AgAu5AlSn (R3m)

This crystal was derived from AgCu5AlSn (R3m; itself made from Cu3Sn by substitution) by replacing Cu by Au.

PBEsol: plane-wave DFT (GPAW), gave the structure
PET-OMat-S: machine-learned potential, relaxed for itself
RPBE: plane-wave DFT (VASP), relaxed for itself

Computing times, on virtual CPUs of a shared server
Method | k-points | One run
PBEsol (GPAW) | 10×10×10 | 4.3 min on 8 CPUs
RPBE (VASP) | 10×10×10 | not given
r2SCAN (VASP) | 10×10×10 | not given
PET-OMat-S | n/a | under 1 s on 1 CPU
One run is the wall time to compute the 8-atom cell from scratch, at fixed geometry with those k-points, plus any analysis of its bands, orbitals and charges, which differs between methods.

A machine-learned potential finds that this structure, once disturbed, distorts and gains at least 63 meV per atom. The density of states is a broadened average over interpolated bands, and can be 20% or more from the value at the Fermi level itself.

The crystal is trigonal (R3m). Its primitive cell in POSCAR format:
AgAu5AlSn
1.0
-4.6193 0 0
2.3097 -4.0005 0
2.3097 1.3335 7.681
Al Au Ag Sn
1 5 1 1
Direct
0.9919 0.996 0.9879
0.5061 0.753 0.2591
0.2656 0.6328 0.8984
0.7567 0.8784 0.6351
0.499 0.2495 0.7485
0.7433 0.3717 0.115
0.2346 0.1173 0.3519
0.0027 0.5014 0.5041

At 0 K, PET-OMat-S finds a vibration that is very soft or unstable.

Method | Formation energy (eV/atom) | Volume per atom (Å³) | Density of states at E_F (states/eV per atom)
PBEsol | −0.109 | 17.74 | 0.28
PET-OMat-S | −0.100 | 18.61 | n/a
RPBE | −0.084 | 19.37 | 0.30

It has no band gap in PBEsol.